Relaxed structures: Sr2HfTiO6

In Sr2HfTiO6, one Ti atom in 4 was replaced by Sc, In or Ta. All runs used one cell of 40 atoms, in which the atoms and the lattice relaxed.

Sr2HfTiO6 (C2/m), relaxed in r2SCAN:
{"group": "C2/m", "cell": {"a": 9.775, "b": 5.653, "c": 5.68, "beta": 125.41}, "sites": [["Hf", "2a", 0, 0, 0], ["O", "4i", 0.2433, 0.5, 0.7991], ["O", "8j", 0.0294, 0.256, 0.2863], ["Sr", "4i", 0.2495, 0, 0.7457], ["Ti", "2d", 0, 0.5, 0.5]]}

Sr2HfTiO6 (C2/m), relaxed in r2SCAN+D3(BJ)-ATM:
{"group": "C2/m", "cell": {"a": 9.754, "b": 5.641, "c": 5.67, "beta": 125.42}, "sites": [["Hf", "2a", 0, 0, 0], ["O", "4i", 0.2432, 0.5, 0.7999], ["O", "8j", 0.0298, 0.256, 0.2867], ["Sr", "4i", 0.2494, 0, 0.7456], ["Ti", "2d", 0, 0.5, 0.5]]}

Sc substituting for Ti in Sr2HfTiO6 (C2/m), 1 in 4, relaxed in r2SCAN:
{"group": "C2/m", "cell": {"a": 11.432, "b": 11.365, "c": 9.839, "beta": 125.44}, "sites": [["Hf", "4f", 0.25, 0.25, 0.5], ["Hf", "4i", 0.2487, 0.5, 0.9985], ["O", "4i", 0.1477, 0.5, 0.7406], ["O", "4i", 0.1618, 0, 0.7555], ["O", "8j", 0.1039, 0.3714, 0.9649], ["O", "8j", 0.1068, 0.126, 0.4615], ["O", "8j", 0.1074, 0.3784, 0.4722], ["O", "8j", 0.1082, 0.128, 0.9739], ["O", "8j", 0.1506, 0.253, 0.2419], ["Sc", "2c", 0, 0, 0.5], ["Sr", "4i", 0.1229, 0.5, 0.2511], ["Sr", "4i", 0.1234, 0, 0.249], ["Sr", "8j", 0.1222, 0.2491, 0.7492], ["Ti", "2d", 0, 0.5, 0.5], ["Ti", "4g", 0, 0.251, 0]]}

Sc substituting for Ti in Sr2HfTiO6 (C2/m), 1 in 4, relaxed in PBEsol:
{"group": "C2/m", "cell": {"a": 11.381, "b": 11.315, "c": 9.791, "beta": 125.42}, "sites": [["Hf", "4f", 0.25, 0.25, 0.5], ["Hf", "4i", 0.2488, 0.5, 0.9988], ["O", "4i", 0.1496, 0.5, 0.7407], ["O", "4i", 0.164, 0, 0.7549], ["O", "8j", 0.1027, 0.3714, 0.9623], ["O", "8j", 0.1047, 0.1258, 0.4576], ["O", "8j", 0.1062, 0.3783, 0.4701], ["O", "8j", 0.1069, 0.128, 0.9717], ["O", "8j", 0.1527, 0.2538, 0.2419], ["Sc", "2c", 0, 0, 0.5], ["Sr", "4i", 0.1219, 0.5, 0.2509], ["Sr", "4i", 0.1226, 0, 0.2486], ["Sr", "8j", 0.1217, 0.2492, 0.7494], ["Ti", "2d", 0, 0.5, 0.5], ["Ti", "4g", 0, 0.2512, 0]]}

Sc substituting for Ti in Sr2HfTiO6 (C2/m), 1 in 4, relaxed in r2SCAN+D3(BJ)-ATM:
{"group": "C2/m", "cell": {"a": 11.41, "b": 11.34, "c": 9.817, "beta": 125.44}, "sites": [["Hf", "4f", 0.25, 0.25, 0.5], ["Hf", "4i", 0.2488, 0.5, 0.9987], ["O", "4i", 0.1477, 0.5, 0.7407], ["O", "4i", 0.1621, 0, 0.7553], ["O", "8j", 0.1038, 0.3713, 0.9646], ["O", "8j", 0.1065, 0.1259, 0.4608], ["O", "8j", 0.1074, 0.3784, 0.4723], ["O", "8j", 0.1081, 0.128, 0.9737], ["O", "8j", 0.1508, 0.2534, 0.242], ["Sc", "2c", 0, 0, 0.5], ["Sr", "4i", 0.1227, 0.5, 0.2511], ["Sr", "4i", 0.1233, 0, 0.2488], ["Sr", "8j", 0.1223, 0.2491, 0.7492], ["Ti", "2d", 0, 0.5, 0.5], ["Ti", "4g", 0, 0.2511, 0]]}

Sc substituting for Ti in Sr2HfTiO6 (C2/m), 1 in 4, relaxed in HSE06:
{"group": "C2/m", "cell": {"a": 11.409, "b": 11.356, "c": 9.829, "beta": 125.4}, "sites": [["Hf", "4f", 0.25, 0.25, 0.5], ["Hf", "4i", 0.2486, 0.5, 0.9984], ["O", "4i", 0.1468, 0.5, 0.7401], ["O", "4i", 0.162, 0, 0.7558], ["O", "8j", 0.104, 0.371, 0.9653], ["O", "8j", 0.1067, 0.1261, 0.4617], ["O", "8j", 0.1077, 0.3787, 0.4732], ["O", "8j", 0.1082, 0.1282, 0.9745], ["O", "8j", 0.1498, 0.2533, 0.2414], ["Sc", "2c", 0, 0, 0.5], ["Sr", "4i", 0.1228, 0.5, 0.2504], ["Sr", "4i", 0.1236, 0, 0.2488], ["Sr", "8j", 0.1227, 0.2488, 0.7497], ["Ti", "2d", 0, 0.5, 0.5], ["Ti", "4g", 0, 0.251, 0]]}

In substituting for Ti in Sr2HfTiO6 (C2/m), 1 in 4, spin-polarized, relaxed in r2SCAN:
{"group": "P-1", "cell": {"a": 8.055, "b": 8.056, "c": 9.851, "alpha": 114.02, "beta": 113.94, "gamma": 90.1}, "sites": [["Hf", "1c", 0, 0.5, 0], ["Hf", "1d", 0.5, 0, 0], ["Hf", "2i", 0.2508, 0.2494, 0.5012], ["In", "1a", 0, 0, 0], ["O", "2i", 0.0183, 0.7458, 0.5232], ["O", "2i", 0.0554, 0.2737, 0.0373], ["O", "2i", 0.1018, 0.6562, 0.2578], ["O", "2i", 0.1578, 0.0871, 0.2583], ["O", "2i", 0.2361, 0.9444, 0.9618], ["O", "2i", 0.2514, 0.0096, 0.5353], ["O", "2i", 0.2524, 0.4946, 0.477], ["O", "2i", 0.2682, 0.5426, 0.0221], ["O", "2i", 0.36, 0.407, 0.7591], ["O", "2i", 0.4056, 0.8501, 0.7428], ["O", "2i", 0.4559, 0.2446, 0.9752], ["O", "2i", 0.4766, 0.7488, 0.4677], ["Sr", "2i", 0.1153, 0.6114, 0.7447], ["Sr", "2i", 0.1182, 0.1155, 0.7503], ["Sr", "2i", 0.3857, 0.3887, 0.2544], ["Sr", "2i", 0.388, 0.8784, 0.2497], ["Ti", "1e", 0.5, 0.5, 0], ["Ti", "2i", 0.2511, 0.7523, 0.5004]]}

In substituting for Ti in Sr2HfTiO6 (C2/m), 1 in 4, spin-polarized, relaxed in PBEsol:
{"group": "P-1", "cell": {"a": 8.023, "b": 8.024, "c": 9.808, "alpha": 114.08, "beta": 113.98, "gamma": 90.02}, "sites": [["Hf", "1c", 0, 0.5, 0], ["Hf", "1d", 0.5, 0, 0], ["Hf", "2i", 0.2502, 0.249, 0.5006], ["In", "1a", 0, 0, 0], ["O", "2i", 0.02, 0.7438, 0.5259], ["O", "2i", 0.0586, 0.2765, 0.0424], ["O", "2i", 0.0994, 0.6585, 0.2581], ["O", "2i", 0.1592, 0.0809, 0.2581], ["O", "2i", 0.2338, 0.9414, 0.9568], ["O", "2i", 0.2498, 0.0107, 0.5378], ["O", "2i", 0.2541, 0.4934, 0.4745], ["O", "2i", 0.2693, 0.544, 0.024], ["O", "2i", 0.3586, 0.4088, 0.7589], ["O", "2i", 0.4097, 0.8496, 0.7428], ["O", "2i", 0.4546, 0.244, 0.9735], ["O", "2i", 0.4757, 0.7503, 0.4655], ["Sr", "2i", 0.113, 0.609, 0.7445], ["Sr", "2i", 0.1178, 0.1136, 0.7507], ["Sr", "2i", 0.3877, 0.3914, 0.2548], ["Sr", "2i", 0.3907, 0.8785, 0.2499], ["Ti", "1e", 0.5, 0.5, 0], ["Ti", "2i", 0.2512, 0.7525, 0.5005]]}

In substituting for Ti in Sr2HfTiO6 (C2/m), 1 in 4, spin-polarized, relaxed in r2SCAN+D3(BJ)-ATM:
{"group": "P-1", "cell": {"a": 8.037, "b": 8.037, "c": 9.826, "alpha": 113.93, "beta": 114.0, "gamma": 90.11}, "sites": [["Hf", "1f", 0.5, 0, 0.5], ["Hf", "1g", 0, 0.5, 0.5], ["Hf", "2i", 0.2506, 0.2493, 0.9989], ["In", "1h", 0.5, 0.5, 0.5], ["O", "2i", 0.0056, 0.2482, 0.0234], ["O", "2i", 0.0431, 0.7681, 0.5218], ["O", "2i", 0.0932, 0.14, 0.741], ["O", "2i", 0.1568, 0.6022, 0.7578], ["O", "2i", 0.2261, 0.4437, 0.4622], ["O", "2i", 0.2461, 0.5185, 0.0234], ["O", "2i", 0.2485, 0.9768, 0.9679], ["O", "2i", 0.2553, 0.0447, 0.5247], ["O", "2i", 0.3501, 0.9057, 0.2428], ["O", "2i", 0.4136, 0.3422, 0.242], ["O", "2i", 0.4436, 0.7359, 0.4616], ["O", "2i", 0.4904, 0.2483, 0.9646], ["Sr", "2i", 0.1112, 0.6153, 0.2445], ["Sr", "2i", 0.1114, 0.1141, 0.2453], ["Sr", "2i", 0.3782, 0.8879, 0.7498], ["Sr", "2i", 0.3844, 0.3817, 0.7496], ["Ti", "1b", 0, 0, 0.5], ["Ti", "2i", 0.2525, 0.751, 0.0004]]}

In substituting for Ti in Sr2HfTiO6 (C2/m), 1 in 4, spin-polarized, relaxed in HSE06:
{"group": "P-1", "cell": {"a": 8.043, "b": 8.047, "c": 9.826, "alpha": 114.07, "beta": 114.02, "gamma": 90.02}, "sites": [["Hf", "1f", 0.5, 0, 0.5], ["Hf", "1g", 0, 0.5, 0.5], ["Hf", "2i", 0.2492, 0.2496, 0.9978], ["In", "1h", 0.5, 0.5, 0.5], ["O", "2i", 0.006, 0.2481, 0.0253], ["O", "2i", 0.0422, 0.769, 0.5222], ["O", "2i", 0.0929, 0.1405, 0.7416], ["O", "2i", 0.1583, 0.6023, 0.7585], ["O", "2i", 0.2245, 0.4447, 0.459], ["O", "2i", 0.2454, 0.5193, 0.0241], ["O", "2i", 0.2495, 0.9776, 0.9691], ["O", "2i", 0.2544, 0.0433, 0.5247], ["O", "2i", 0.3505, 0.9058, 0.2418], ["O", "2i", 0.4169, 0.3443, 0.2436], ["O", "2i", 0.446, 0.7356, 0.4611], ["O", "2i", 0.4911, 0.2494, 0.9667], ["Sr", "2i", 0.1108, 0.1132, 0.2457], ["Sr", "2i", 0.1119, 0.6149, 0.2458], ["Sr", "2i", 0.378, 0.8889, 0.7507], ["Sr", "2i", 0.3849, 0.381, 0.7503], ["Ti", "1b", 0, 0, 0.5], ["Ti", "2i", 0.2513, 0.7512, 0.9999]]}

Ta substituting for Ti in Sr2HfTiO6 (C2/m), 1 in 4, spin-polarized, relaxed in r2SCAN:
{"group": "C2/m", "cell": {"a": 11.409, "b": 11.359, "c": 9.821, "beta": 125.4}, "sites": [["Hf", "4f", 0.25, 0.25, 0.5], ["Hf", "4i", 0.2494, 0, 0.9989], ["O", "4i", 0.148, 0.5, 0.7466], ["O", "4i", 0.1549, 0, 0.7417], ["O", "8j", 0.103, 0.1224, 0.4635], ["O", "8j", 0.1068, 0.1272, 0.9692], ["O", "8j", 0.1087, 0.3722, 0.9726], ["O", "8j", 0.109, 0.3776, 0.473], ["O", "8j", 0.1508, 0.2518, 0.2448], ["Sr", "4i", 0.1139, 0.5, 0.2443], ["Sr", "4i", 0.1255, 0, 0.2438], ["Sr", "8j", 0.1257, 0.256, 0.7549], ["Ta", "2c", 0, 0, 0.5], ["Ti", "2d", 0, 0.5, 0.5], ["Ti", "4g", 0, 0.2506, 0]]}

Ta substituting for Ti in Sr2HfTiO6 (C2/m), 1 in 4, spin-polarized, relaxed in PBEsol:
{"group": "C2/m", "cell": {"a": 11.365, "b": 11.309, "c": 9.771, "beta": 125.42}, "sites": [["Hf", "4f", 0.25, 0.25, 0.5], ["Hf", "4i", 0.2493, 0, 0.9988], ["O", "4i", 0.1496, 0.5, 0.7457], ["O", "4i", 0.1576, 0, 0.7423], ["O", "8j", 0.1018, 0.1227, 0.4608], ["O", "8j", 0.1057, 0.1273, 0.9674], ["O", "8j", 0.1071, 0.3721, 0.9698], ["O", "8j", 0.1076, 0.3777, 0.4707], ["O", "8j", 0.1526, 0.2517, 0.2443], ["Sr", "4i", 0.1135, 0.5, 0.2446], ["Sr", "4i", 0.1251, 0, 0.2439], ["Sr", "8j", 0.125, 0.256, 0.7545], ["Ta", "2c", 0, 0, 0.5], ["Ti", "2d", 0, 0.5, 0.5], ["Ti", "4g", 0, 0.2505, 0]]}

Ta substituting for Ti in Sr2HfTiO6 (C2/m), 1 in 4, spin-polarized, relaxed in r2SCAN+D3(BJ)-ATM:
{"group": "C2/m", "cell": {"a": 11.389, "b": 11.333, "c": 9.799, "beta": 125.41}, "sites": [["Hf", "4f", 0.25, 0.25, 0.5], ["Hf", "4i", 0.2494, 0, 0.9989], ["O", "4i", 0.1484, 0.5, 0.7466], ["O", "4i", 0.1555, 0, 0.7417], ["O", "8j", 0.1026, 0.1225, 0.4628], ["O", "8j", 0.1065, 0.1272, 0.9687], ["O", "8j", 0.1085, 0.3722, 0.9722], ["O", "8j", 0.1088, 0.3776, 0.4727], ["O", "8j", 0.1512, 0.2518, 0.2447], ["Sr", "4i", 0.1138, 0.5, 0.2443], ["Sr", "4i", 0.1255, 0, 0.2439], ["Sr", "8j", 0.1256, 0.2559, 0.7549], ["Ta", "2c", 0, 0, 0.5], ["Ti", "2d", 0, 0.5, 0.5], ["Ti", "4g", 0, 0.2505, 0]]}
